Relaxed structures: TaWO4

Films of TaWO4 with (100) faces were cut to different thicknesses. Each has the bulk's composition, and bare surfaces. Indices refer to the conventional cell of the ordered crystal (Cmmm). On the tetragonal axes of the simpler crystal in which W and Ta aren't told apart, (100) is of the type {110}. The in-plane lattice was held at the bulk's, and all atoms relaxed.

The (100) surface of TaWO4 (Cmmm), 3.5 Å film, relaxed in PBEsol (VASP):
6
Lattice="7.0522 0 0 0 2.757 0 0 0 16.0633" pbc="T T F"
O 0 0 6.691
W 3.526 0 8.032
Ta 0 1.378 8.032
O 2.096 1.378 8.032
O 4.956 1.378 8.032
O 0 0 9.372

The (100) surface of TaWO4 (Cmmm), 7.0 Å film, relaxed in PBEsol (VASP):
12
Lattice="7.0522 0 0 0 2.757 0 0 0 19.5672" pbc="T T F"
O 0 0 6.357
Ta 0 1.378 7.712
O 2.083 1.378 7.931
O 4.97 1.378 7.931
W 3.526 0 8.375
O 0 0 9.298
O 3.526 0 10.269
W 0 0 11.192
O 1.443 1.378 11.636
O 5.609 1.378 11.636
Ta 3.526 1.378 11.855
O 3.526 0 13.21

The (100) surface of TaWO4 (Cmmm), 10.5 Å film, relaxed in PBEsol (VASP):
18
Lattice="7.0522 0 0 0 2.757 0 0 0 23.0711" pbc="T T F"
O 0 0 6.627
Ta 0 1.378 7.949
O 2.049 1.378 7.886
O 5.003 1.378 7.886
W 3.526 0 8.139
O 0 0 9.486
O 3.526 0 10.011
W 0 0 11.536
O 1.514 1.378 11.536
Ta 3.526 1.378 11.536
O 5.538 1.378 11.536
O 3.526 0 13.06
O 0 0 13.585
W 3.526 0 14.932
Ta 0 1.378 15.122
O 2.049 1.378 15.185
O 5.003 1.378 15.185
O 0 0 16.444

The (100) surface of TaWO4 (Cmmm), 14.0 Å film, relaxed in PBEsol (VASP):
24
Lattice="7.0522 0 0 0 2.757 0 0 0 26.575" pbc="T T F"
O 0 0 6.497
Ta 0 1.378 7.822
O 2.077 1.378 7.872
O 4.975 1.378 7.872
W 3.526 0 8.253
O 0 0 9.34
O 3.526 0 10.117
W 0 0 11.383
O 1.519 1.378 11.469
O 5.533 1.378 11.469
Ta 3.526 1.378 11.693
O 3.526 0 13.214
O 0 0 13.361
Ta 0 1.378 14.882
O 2.007 1.378 15.106
O 5.045 1.378 15.106
W 3.526 0 15.192
O 0 0 16.458
O 3.526 0 17.235
W 0 0 18.322
O 1.449 1.378 18.703
O 5.603 1.378 18.703
Ta 3.526 1.378 18.753
O 3.526 0 20.078
